BeZnGe2Bi4 (I-4)

BeZnGe2Bi4 was derived from BeZnGe2As4 (I-4) by replacing As by Bi.

How was it computed?
Structure relaxed by r2SCAN in our DFT code. Relaxed separately: PBEsol (our DFT code), the machine-learned potential SevenNet-l3i5 and the hybrid HISS (our DFT code).

Computing times, on virtual CPUs of a shared AMD EPYC server
Method | k-points | One run
r2SCAN (our DFT code) | 9×9×9 | 3.1 min on 2 CPUs
PBEsol (our DFT code) | 9×9×9 | 3.2 min on 1 CPU
mBEEF (VASP) | 9×9×9 | not given
MS2 (GPAW) | 9×9×9 | not given
HISS (our DFT code) | 9×9×9 | 2.1 min on 16 CPUs
HSE06 (our DFT code) | 9×9×9 | 2 min on 16 CPUs
SevenNet-l3i5 | n/a | under 1 s on 1 CPU
One run is the wall time to compute the 8-atom cell from scratch, at fixed geometry with those k-points, plus any analysis of its bands, orbitals and charges, which differs between methods.

HISS tends to make a metal's bands too wide and its moments too large, so a GGA is often nearer to measurement. HISS is a doubly range-separated hybrid on PBE, with exact exchange only at middle range. The density of states is a broadened average over interpolated bands, and can be 20% or more from the value at the Fermi level itself.

Where are the atoms?
The crystal is tetragonal (I-4). Its primitive cell in POSCAR format:
BeZnGe2Bi4
1.0
0 6.2325 -4.3757
0 6.2325 4.3757
4.3757 -6.2325 0
Be Zn Ge Bi
1 1 2 4
Direct
0 0 0
0.25 0.75 0.5
0.5 0.5 0
0.75 0.25 0.5
0.8905 0.3592 0.0082
0.6408 0.649 0.5313
0.351 0.8823 0.9918
0.1177 0.1095 0.4687

What does the calculation predict?
Property | r2SCAN | PBEsol | SevenNet-l3i5 | HISS
Formation energy (eV/atom) | 0.184 | 0.228 | 0.219 | n/a
Volume per atom (Å³) | 29.83 | 29.36 | 30.81 | 29.20
Bulk modulus (GPa) | n/a | n/a | 39 | n/a
Density of states at E_F (states/eV per atom) | 0.06 | 0.11 | n/a | 0.01
Highest phonon at Γ (cm⁻¹) | 425 | 431 | 335 | n/a

It has no band gap in r2SCAN. It has none in HISS or HSE06 either.

What is known of its stability?
At 0 K, r2SCAN finds no imaginary vibration at the zone centre. In r2SCAN it is unstable against its elements.